Relaxed structures: MoWCo4Ni2

Biaxial strain was applied to MoWCo4Ni2 in the (010) plane. Positive strain is tensile. Indices refer to the conventional cell of the ordered crystal (Cmmm). On the tetragonal axes of the simpler crystal in which Mo and W aren't told apart, (010) is of the type {001}. The atoms and the rest of the lattice relaxed, so that the only stress is the imposed one.

MoWCo4Ni2 (Cmmm), -2.4% biaxial strain in the (010) plane, relaxed in r2SCAN:
{"group": "Cmmm", "cell": {"a": 4.98, "b": 7.179, "c": 4.981}, "sites": [["Co", "8m", 0.25, 0.25, 0.2497], ["Mo", "2a", 0, 0, 0], ["Ni", "2b", 0, 0.5, 0], ["Ni", "2d", 0, 0, 0.5], ["W", "2c", 0, 0.5, 0.5]]}

MoWCo4Ni2 (Cmmm), -2.4% biaxial strain in the (010) plane, relaxed in PBEsol:
{"group": "Cmmm", "cell": {"a": 4.962, "b": 7.172, "c": 4.964}, "sites": [["Co", "8m", 0.25, 0.25, 0.2495], ["Mo", "2a", 0, 0, 0], ["Ni", "2b", 0, 0.5, 0], ["Ni", "2d", 0, 0, 0.5], ["W", "2c", 0, 0.5, 0.5]]}

MoWCo4Ni2 (Cmmm), -2.4% biaxial strain in the (010) plane, relaxed in r2SCAN+rVV10:
{"group": "Cmmm", "cell": {"a": 4.966, "b": 7.159, "c": 4.967}, "sites": [["Co", "8m", 0.25, 0.25, 0.2497], ["Mo", "2a", 0, 0, 0], ["Ni", "2b", 0, 0.5, 0], ["Ni", "2d", 0, 0, 0.5], ["W", "2c", 0, 0.5, 0.5]]}

MoWCo4Ni2 (Cmmm), -2.4% biaxial strain in the (010) plane, relaxed in HSE06:
{"group": "Cmmm", "cell": {"a": 4.957, "b": 7.141, "c": 4.964}, "sites": [["Co", "8m", 0.25, 0.25, 0.2495], ["Mo", "2a", 0, 0, 0], ["Ni", "2b", 0, 0.5, 0], ["Ni", "2d", 0, 0, 0.5], ["W", "2c", 0, 0.5, 0.5]]}

MoWCo4Ni2 (Cmmm), -1.2% biaxial strain in the (010) plane, relaxed in r2SCAN:
{"group": "Cmmm", "cell": {"a": 5.041, "b": 7.088, "c": 5.042}, "sites": [["Co", "8m", 0.25, 0.25, 0.2498], ["Mo", "2a", 0, 0, 0], ["Ni", "2b", 0, 0.5, 0], ["Ni", "2d", 0, 0, 0.5], ["W", "2c", 0, 0.5, 0.5]]}

MoWCo4Ni2 (Cmmm), -1.2% biaxial strain in the (010) plane, relaxed in PBEsol:
{"group": "Cmmm", "cell": {"a": 5.023, "b": 7.078, "c": 5.025}, "sites": [["Co", "8m", 0.25, 0.25, 0.2495], ["Mo", "2a", 0, 0, 0], ["Ni", "2b", 0, 0.5, 0], ["Ni", "2d", 0, 0, 0.5], ["W", "2c", 0, 0.5, 0.5]]}

MoWCo4Ni2 (Cmmm), -1.2% biaxial strain in the (010) plane, relaxed in r2SCAN+rVV10:
{"group": "Cmmm", "cell": {"a": 5.027, "b": 7.068, "c": 5.028}, "sites": [["Co", "8m", 0.25, 0.25, 0.2498], ["Mo", "2a", 0, 0, 0], ["Ni", "2b", 0, 0.5, 0], ["Ni", "2d", 0, 0, 0.5], ["W", "2c", 0, 0.5, 0.5]]}

MoWCo4Ni2 (Cmmm), -1.2% biaxial strain in the (010) plane, relaxed in HSE06:
{"group": "Cmmm", "cell": {"a": 5.018, "b": 7.047, "c": 5.025}, "sites": [["Co", "8m", 0.25, 0.25, 0.2495], ["Mo", "2a", 0, 0, 0], ["Ni", "2b", 0, 0.5, 0], ["Ni", "2d", 0, 0, 0.5], ["W", "2c", 0, 0.5, 0.5]]}

MoWCo4Ni2 (Cmmm), +1.2% biaxial strain in the (010) plane, relaxed in r2SCAN:
{"group": "Cmmm", "cell": {"a": 5.164, "b": 6.899, "c": 5.165}, "sites": [["Co", "8m", 0.25, 0.25, 0.2499], ["Mo", "2a", 0, 0, 0], ["Ni", "2b", 0, 0.5, 0], ["Ni", "2d", 0, 0, 0.5], ["W", "2c", 0, 0.5, 0.5]]}

MoWCo4Ni2 (Cmmm), +1.2% biaxial strain in the (010) plane, relaxed in PBEsol:
{"group": "Cmmm", "cell": {"a": 5.145, "b": 6.889, "c": 5.147}, "sites": [["Co", "8m", 0.25, 0.25, 0.2496], ["Mo", "2a", 0, 0, 0], ["Ni", "2b", 0, 0.5, 0], ["Ni", "2d", 0, 0, 0.5], ["W", "2c", 0, 0.5, 0.5]]}

MoWCo4Ni2 (Cmmm), +1.2% biaxial strain in the (010) plane, relaxed in r2SCAN+rVV10:
{"group": "Cmmm", "cell": {"a": 5.149, "b": 6.88, "c": 5.15}, "sites": [["Co", "8m", 0.25, 0.25, 0.2499], ["Mo", "2a", 0, 0, 0], ["Ni", "2b", 0, 0.5, 0], ["Ni", "2d", 0, 0, 0.5], ["W", "2c", 0, 0.5, 0.5]]}

MoWCo4Ni2 (Cmmm), +1.2% biaxial strain in the (010) plane, relaxed in HSE06:
{"group": "Cmmm", "cell": {"a": 5.14, "b": 6.861, "c": 5.147}, "sites": [["Co", "8m", 0.25, 0.25, 0.2495], ["Mo", "2a", 0, 0, 0], ["Ni", "2b", 0, 0.5, 0], ["Ni", "2d", 0, 0, 0.5], ["W", "2c", 0, 0.5, 0.5]]}

MoWCo4Ni2 (Cmmm), +2.4% biaxial strain in the (010) plane, relaxed in r2SCAN:
{"group": "Cmmm", "cell": {"a": 5.225, "b": 6.797, "c": 5.226}, "sites": [["Co", "8m", 0.25, 0.25, 0.25], ["Mo", "2a", 0, 0, 0], ["Ni", "2b", 0, 0.5, 0], ["Ni", "2d", 0, 0, 0.5], ["W", "2c", 0, 0.5, 0.5]]}

MoWCo4Ni2 (Cmmm), +2.4% biaxial strain in the (010) plane, relaxed in PBEsol:
{"group": "Cmmm", "cell": {"a": 5.206, "b": 6.788, "c": 5.208}, "sites": [["Co", "8m", 0.25, 0.25, 0.2497], ["Mo", "2a", 0, 0, 0], ["Ni", "2b", 0, 0.5, 0], ["Ni", "2d", 0, 0, 0.5], ["W", "2c", 0, 0.5, 0.5]]}

MoWCo4Ni2 (Cmmm), +2.4% biaxial strain in the (010) plane, relaxed in r2SCAN+rVV10:
{"group": "Cmmm", "cell": {"a": 5.21, "b": 6.777, "c": 5.211}, "sites": [["Co", "8m", 0.25, 0.25, 0.2499], ["Mo", "2a", 0, 0, 0], ["Ni", "2b", 0, 0.5, 0], ["Ni", "2d", 0, 0, 0.5], ["W", "2c", 0, 0.5, 0.5]]}

MoWCo4Ni2 (Cmmm), +2.4% biaxial strain in the (010) plane, relaxed in HSE06:
{"group": "Cmmm", "cell": {"a": 5.201, "b": 6.764, "c": 5.208}, "sites": [["Co", "8m", 0.25, 0.25, 0.2496], ["Mo", "2a", 0, 0, 0], ["Ni", "2b", 0, 0.5, 0], ["Ni", "2d", 0, 0, 0.5], ["W", "2c", 0, 0.5, 0.5]]}

MoWCo4Ni2 (Cmmm), +2.4% biaxial strain in the (010) plane, other dimensions held, relaxed in r2SCAN:
{"group": "Cmmm", "cell": {"a": 5.225, "b": 6.996, "c": 5.226}, "sites": [["Co", "8m", 0.25, 0.25, 0.2502], ["Mo", "2a", 0, 0, 0], ["Ni", "2b", 0, 0.5, 0], ["Ni", "2d", 0, 0, 0.5], ["W", "2c", 0, 0.5, 0.5]]}

MoWCo4Ni2 (Cmmm), +2.4% biaxial strain in the (010) plane, other dimensions held, relaxed in PBEsol:
{"group": "Cmmm", "cell": {"a": 5.206, "b": 6.985, "c": 5.208}, "sites": [["Co", "8m", 0.25, 0.25, 0.2499], ["Mo", "2a", 0, 0, 0], ["Ni", "2b", 0, 0.5, 0], ["Ni", "2d", 0, 0, 0.5], ["W", "2c", 0, 0.5, 0.5]]}

MoWCo4Ni2 (Cmmm), +2.4% biaxial strain in the (010) plane, other dimensions held, relaxed in r2SCAN+rVV10:
{"group": "Cmmm", "cell": {"a": 5.21, "b": 6.977, "c": 5.211}, "sites": [["Co", "8m", 0.25, 0.25, 0.2502], ["Mo", "2a", 0, 0, 0], ["Ni", "2b", 0, 0.5, 0], ["Ni", "2d", 0, 0, 0.5], ["W", "2c", 0, 0.5, 0.5]]}

MoWCo4Ni2 (Cmmm), +2.4% biaxial strain in the (010) plane, other dimensions held, relaxed in HSE06:
{"group": "Cmmm", "cell": {"a": 5.201, "b": 6.953, "c": 5.208}, "sites": [["Co", "8m", 0.25, 0.25, 0.2498], ["Mo", "2a", 0, 0, 0], ["Ni", "2b", 0, 0.5, 0], ["Ni", "2d", 0, 0, 0.5], ["W", "2c", 0, 0.5, 0.5]]}
